Relaxed structures: Ba4Ta2O9

In Ba4Ta2O9, one Ba atom in 8 (site 3 of 3) was replaced by Ca, Rb or Lu. All runs used one cell of 30 atoms, in which the atoms and the lattice relaxed.

Ca substituting for Ba (site 3 of 3) in Ba4Ta2O9 (P63/m), 1 in 8, relaxed in r2SCAN:
30
Lattice="6.0091 0 0 -3.0045 5.204 0 0 0 16.579" pbc="T T T"
Ba 0 0 0.099
O 3.89 0.279 1.712
O 1.301 1.696 1.712
O 3.823 3.229 1.712
Ta 3.005 1.735 2.532
Ca 0 3.469 2.563
O 2.671 0.221 4.075
O 4.482 2.203 4.075
O 1.86 2.78 4.075
Ba 0 0 4.208
Ta 3.005 1.735 5.55
Ba 0 3.469 6.137
O 4.229 0.578 6.414
O 1.391 1.252 6.414
O 3.394 3.374 6.414
Ba 0 0 8.317
O -0.387 1.839 10.086
O 1.606 3.949 10.086
O -1.219 4.62 10.086
Ba 3.005 1.735 10.562
Ta 0 3.469 10.963
O 1.19 2.495 12.448
O -1.439 2.926 12.448
O 0.249 4.987 12.448
Ba 0 0 12.51
Ta 0 3.469 13.956
Ba 3.005 1.735 14.453
O -0.346 1.809 14.78
O 1.611 4 14.78
O -1.265 4.599 14.78

Ca substituting for Ba (site 3 of 3) in Ba4Ta2O9 (P63/m), 1 in 8, relaxed in PBEsol:
30
Lattice="5.9656 0 0 -2.9828 5.1663 0 0 0 16.4871" pbc="T T T"
Ba 0 0 0.099
O 3.872 0.267 1.699
O 1.278 1.68 1.699
O 3.799 3.22 1.699
Ta 2.983 1.722 2.517
Ca 0 3.444 2.538
O 2.643 0.21 4.052
O 4.462 2.184 4.052
O 1.843 2.772 4.052
Ba 0 0 4.196
Ta 2.983 1.722 5.522
Ba 0 3.444 6.064
O 4.2 0.552 6.381
O 1.361 1.253 6.381
O 3.388 3.362 6.381
Ba 0 0 8.273
O -0.411 1.816 10.031
O 1.616 3.902 10.031
O -1.204 4.615 10.031
Ba 2.983 1.722 10.523
Ta 0 3.444 10.902
Ba 0 0 12.446
O 1.178 2.455 12.384
O -1.446 2.918 12.384
O 0.268 4.959 12.384
Ta 0 3.444 13.883
Ba 2.983 1.722 14.351
O -0.371 1.786 14.704
O 1.622 3.952 14.704
O -1.251 4.595 14.704

Ca substituting for Ba (site 3 of 3) in Ba4Ta2O9 (P63/m), 1 in 8, relaxed in HSE06:
30
Lattice="6.0112 0 0 -3.0056 5.2059 0 0 0 16.5574" pbc="T T T"
Ba 0 0 0.093
O 3.893 0.285 1.716
O 1.306 1.693 1.716
O 3.819 3.229 1.716
Ta 3.006 1.735 2.534
Ca 0 3.471 2.55
O 2.655 0.231 4.074
O 4.483 2.184 4.074
O 1.878 2.791 4.074
Ba 0 0 4.219
Ta 3.006 1.735 5.548
Ba 0 3.471 6.117
O 4.211 0.563 6.413
O 1.388 1.278 6.413
O 3.418 3.365 6.413
Ba 0 0 8.31
O -0.419 1.852 10.064
O 1.611 3.917 10.064
O -1.192 4.642 10.064
Ba 3.006 1.735 10.561
Ta 0 3.471 10.94
O 1.166 2.477 12.428
O -1.444 2.958 12.428
O 0.278 4.977 12.428
Ba 0 0 12.5
Ta 0 3.471 13.933
Ba 3.006 1.735 14.416
O -0.378 1.821 14.759
O 1.617 3.968 14.759
O -1.239 4.623 14.759

Rb substituting for Ba (site 3 of 3) in Ba4Ta2O9 (P63/m), 1 in 8, spin-polarized, relaxed in r2SCAN:
30
Lattice="6.1306 0 0 -3.0653 5.3093 0 0 0 16.5179" pbc="T T T"
Rb -0.015 3.546 1.806
O 4.417 0.775 1.852
O 1.5 1.093 1.852
O 3.234 3.461 1.852
Ta 3.05 1.776 2.655
Ba 6.116 0.006 3.934
O 2.77 0.309 4.207
O 4.461 2.267 4.207
O 1.92 2.753 4.207
Ta 3.05 1.776 5.729
Ba -0.015 3.546 5.993
O 4.231 0.553 6.544
O 1.401 1.365 6.544
O 3.519 3.41 6.544
Ba 6.116 0.006 8.284
O -0.45 1.904 10.073
O 1.624 3.99 10.073
O -1.22 4.744 10.073
Ba 3.05 1.776 10.473
Ta -0.015 3.546 10.909
Ba 6.116 0.006 12.392
O 1.138 2.514 12.405
O -1.486 3.063 12.405
O 0.302 5.061 12.405
Ta -0.015 3.546 13.899
Ba 3.05 1.776 14.302
O -0.458 1.91 14.744
O 1.623 3.98 14.744
O -1.21 4.748 14.744
Ba 6.116 0.006 16.515

Rb substituting for Ba (site 3 of 3) in Ba4Ta2O9 (P63/m), 1 in 8, spin-polarized, relaxed in PBEsol:
30
Lattice="6.0795 0 0 -3.0398 5.265 0 0 0 16.4389" pbc="T T T"
Ba 6.065 0.006 0.002
O 4.393 0.759 1.842
O 1.473 1.078 1.842
O 3.209 3.447 1.842
Rb -0.015 3.516 1.874
Ta 3.025 1.761 2.655
Ba 6.065 0.006 3.914
O 2.729 0.292 4.187
O 4.445 2.24 4.187
O 1.9 2.752 4.187
Ta 3.025 1.761 5.697
Ba -0.015 3.516 5.918
O 4.185 0.52 6.524
O 1.37 1.377 6.524
O 3.519 3.386 6.524
Ba 6.065 0.006 8.226
O -0.464 1.873 10.025
O 1.633 3.95 10.025
O -1.214 4.727 10.025
Ba 3.025 1.761 10.428
Ta -0.015 3.516 10.851
Ba 6.065 0.006 12.324
O 1.13 2.476 12.342
O -1.489 3.045 12.342
O 0.314 5.028 12.342
Ta -0.015 3.516 13.832
Ba 3.025 1.761 14.212
O -0.475 1.881 14.669
O 1.631 3.936 14.669
O -1.201 4.732 14.669

Rb substituting for Ba (site 3 of 3) in Ba4Ta2O9 (P63/m), 1 in 8, spin-polarized, relaxed in HSE06:
30
Lattice="6.1448 0 0 -3.0724 5.3216 0 0 0 16.4818" pbc="T T T"
Rb -0.015 3.554 1.605
O 4.401 0.753 1.841
O 1.495 1.13 1.841
O 3.275 3.458 1.841
Ta 3.057 1.78 2.638
Ba 6.13 0.006 3.826
O 2.726 0.352 4.217
O 4.46 2.207 4.217
O 1.986 2.781 4.217
Ta 3.057 1.78 5.764
Ba -0.015 3.554 5.964
O 4.181 0.514 6.579
O 1.399 1.44 6.579
O 3.592 3.386 6.579
Ba 6.13 0.006 8.263
O -0.476 1.919 10.06
O 1.631 3.973 10.06
O -1.201 4.77 10.06
Ba 3.057 1.78 10.451
Ta -0.015 3.554 10.892
Ba 6.13 0.006 12.342
O 1.112 2.5 12.388
O -1.491 3.105 12.388
O 0.334 5.057 12.388
Ta -0.015 3.554 13.879
Ba 3.057 1.78 14.25
O -0.497 1.938 14.737
O 1.626 3.945 14.737
O -1.174 4.78 14.737
Ba 6.13 0.006 16.461

Lu substituting for Ba (site 3 of 3) in Ba4Ta2O9 (P63/m), 1 in 8, spin-polarized, relaxed in r2SCAN:
30
Lattice="5.9859 0 0 -2.993 5.184 0 0 0 16.4355" pbc="T T T"
Ba 0 0 0.146
O 3.745 0.164 1.666
O 1.263 1.859 1.666
O 3.972 3.161 1.666
Ta 2.993 1.728 2.571
Lu 0 3.456 2.575
O 2.637 0.071 3.989
O 4.606 2.249 3.989
O 1.736 2.865 3.989
Ba 0 0 4.252
Ta 2.993 1.728 5.389
Ba 0 3.456 6.21
O 4.228 0.596 6.301
O 1.395 1.224 6.301
O 3.356 3.364 6.301
Ba 0 0 8.219
O -0.379 1.83 9.986
O 1.598 3.941 9.986
O -1.219 4.597 9.986
Ba 2.993 1.728 10.465
Ta 0 3.456 10.873
Ba 0 0 12.418
O 1.196 2.492 12.355
O -1.433 2.902 12.355
O 0.236 4.974 12.355
Ta 0 3.456 13.862
Ba 2.993 1.728 14.389
O -0.328 1.793 14.684
O 1.604 4.004 14.684
O -1.277 4.571 14.684

Lu substituting for Ba (site 3 of 3) in Ba4Ta2O9 (P63/m), 1 in 8, spin-polarized, relaxed in PBEsol:
30
Lattice="5.9422 0 0 -2.9711 5.1461 0 0 0 16.3716" pbc="T T T"
Ba 0 0 0.14
O 3.726 0.159 1.65
O 1.245 1.84 1.65
O 3.942 3.148 1.65
Ta 2.971 1.715 2.558
Lu 0 3.431 2.55
O 2.62 0.073 3.973
O 4.569 2.232 3.973
O 1.724 2.841 3.973
Ba 0 0 4.25
Ta 2.971 1.715 5.375
Ba 0 3.431 6.14
O 4.204 0.575 6.282
O 1.366 1.218 6.282
O 3.343 3.354 6.282
Ba 0 0 8.192
O -0.4 1.805 9.954
O 1.608 3.897 9.954
O -1.208 4.59 9.954
Ba 2.971 1.715 10.446
Ta 0 3.431 10.833
O 1.186 2.454 12.314
O -1.439 2.893 12.314
O 0.253 4.946 12.314
Ba 0 0 12.375
Ta 0 3.431 13.811
Ba 2.971 1.715 14.305
O -0.35 1.768 14.632
O 1.615 3.959 14.632
O -1.265 4.565 14.632

Lu substituting for Ba (site 3 of 3) in Ba4Ta2O9 (P63/m), 1 in 8, spin-polarized, relaxed in HSE06:
30
Lattice="5.9871 0 0 -2.9936 5.185 0 0 0 16.4364" pbc="T T T"
Ba 0 0 0.137
O 3.761 0.169 1.686
O 1.259 1.844 1.686
O 3.961 3.173 1.686
Ta 2.994 1.728 2.585
Lu 0 3.457 2.574
O 2.624 0.084 3.998
O 4.602 2.231 3.998
O 1.754 2.87 3.998
Ba 0 0 4.271
Ta 2.994 1.728 5.4
Ba 0 3.457 6.194
O 4.213 0.582 6.309
O 1.391 1.245 6.309
O 3.376 3.358 6.309
Ba 0 0 8.223
O -0.408 1.842 9.976
O 1.602 3.911 9.976
O -1.194 4.617 9.976
Ba 2.994 1.728 10.477
Ta 0 3.457 10.861
O 1.174 2.477 12.346
O -1.435 2.93 12.346
O 0.261 4.963 12.346
Ba 0 0 12.424
Ta 0 3.457 13.851
Ba 2.994 1.728 14.361
O -0.356 1.803 14.676
O 1.61 3.975 14.676
O -1.254 4.592 14.676
